Relaxed structures: In2Ga3As2Sb3

In In2Ga3As2Sb3, every Sb atom was replaced by P or Bi. Each began in the structure of In2Ga3As2Sb3, and the atoms and the lattice relaxed within its symmetry.

In2Ga3As2Sb3 (Imm2), relaxed in PBEsol (VASP):
{"group": "Imm2", "cell": {"a": 4.313, "b": 4.314, "c": 30.542}, "sites": [["As", "2a", 0, 0, 0.4487], ["As", "2a", 0, 0, 0.8485], ["Ga", "2b", 0, 0.5, 0.2055], ["Ga", "2b", 0, 0.5, 0.8055], ["Ga", "2b", 0, 0.5, 0.9918], ["In", "2b", 0, 0.5, 0.3986], ["In", "2b", 0, 0.5, 0.5986], ["Sb", "2a", 0, 0, 0.0415], ["Sb", "2a", 0, 0, 0.2555], ["Sb", "2a", 0, 0, 0.6557]]}

In2Ga3As2P3 (Imm2), relaxed in PBEsol (VASP):
{"group": "Imm2", "cell": {"a": 4.021, "b": 4.022, "c": 28.619}, "sites": [["As", "2a", 0, 0, 0.0444], ["As", "2a", 0, 0, 0.6586], ["Ga", "2b", 0, 0.5, 0.2073], ["Ga", "2b", 0, 0.5, 0.7985], ["Ga", "2b", 0, 0.5, 0.9957], ["In", "2b", 0, 0.5, 0.397], ["In", "2b", 0, 0.5, 0.6015], ["P", "2a", 0, 0, 0.2529], ["P", "2a", 0, 0, 0.4505], ["P", "2a", 0, 0, 0.8435]]}

In2Ga3As2Bi3 (Imm2), relaxed in PBEsol (VASP):
{"group": "Imm2", "cell": {"a": 4.382, "b": 4.402, "c": 31.313}, "sites": [["As", "2a", 0, 0, 0.0532], ["As", "2a", 0, 0, 0.6494], ["Bi", "2a", 0, 0, 0.2418], ["Bi", "2a", 0, 0, 0.4608], ["Bi", "2a", 0, 0, 0.8442], ["Ga", "2b", 0, 0.5, 0.0123], ["Ga", "2b", 0, 0.5, 0.1905], ["Ga", "2b", 0, 0.5, 0.7932], ["In", "2b", 0, 0.5, 0.4032], ["In", "2b", 0, 0.5, 0.6015]]}

In2Ga3As2Bi3 (Imm2), held on the lattice of In2Ga3As2Sb3, relaxed in r2SCAN (VASP):
{"group": "Imm2", "cell": {"a": 4.33, "b": 4.331, "c": 30.646}, "sites": [["As", "2b", 0, 0.5, 0.4468], ["As", "2b", 0, 0.5, 0.8504], ["Bi", "2b", 0, 0.5, 0.0389], ["Bi", "2b", 0, 0.5, 0.2581], ["Bi", "2b", 0, 0.5, 0.6559], ["Ga", "2a", 0, 0, 0.2069], ["Ga", "2a", 0, 0, 0.8094], ["Ga", "2a", 0, 0, 0.9879], ["In", "2a", 0, 0, 0.3986], ["In", "2a", 0, 0, 0.5972]]}

In2Ga3As2Bi3 (Imm2), held on the lattice of In2Ga3As2Sb3, relaxed in PBEsol (VASP):
{"group": "Imm2", "cell": {"a": 4.318, "b": 4.319, "c": 30.488}, "sites": [["As", "2b", 0, 0.5, 0.4468], ["As", "2b", 0, 0.5, 0.8504], ["Bi", "2b", 0, 0.5, 0.0388], ["Bi", "2b", 0, 0.5, 0.2582], ["Bi", "2b", 0, 0.5, 0.6559], ["Ga", "2a", 0, 0, 0.207], ["Ga", "2a", 0, 0, 0.8097], ["Ga", "2a", 0, 0, 0.9876], ["In", "2a", 0, 0, 0.3986], ["In", "2a", 0, 0, 0.597]]}
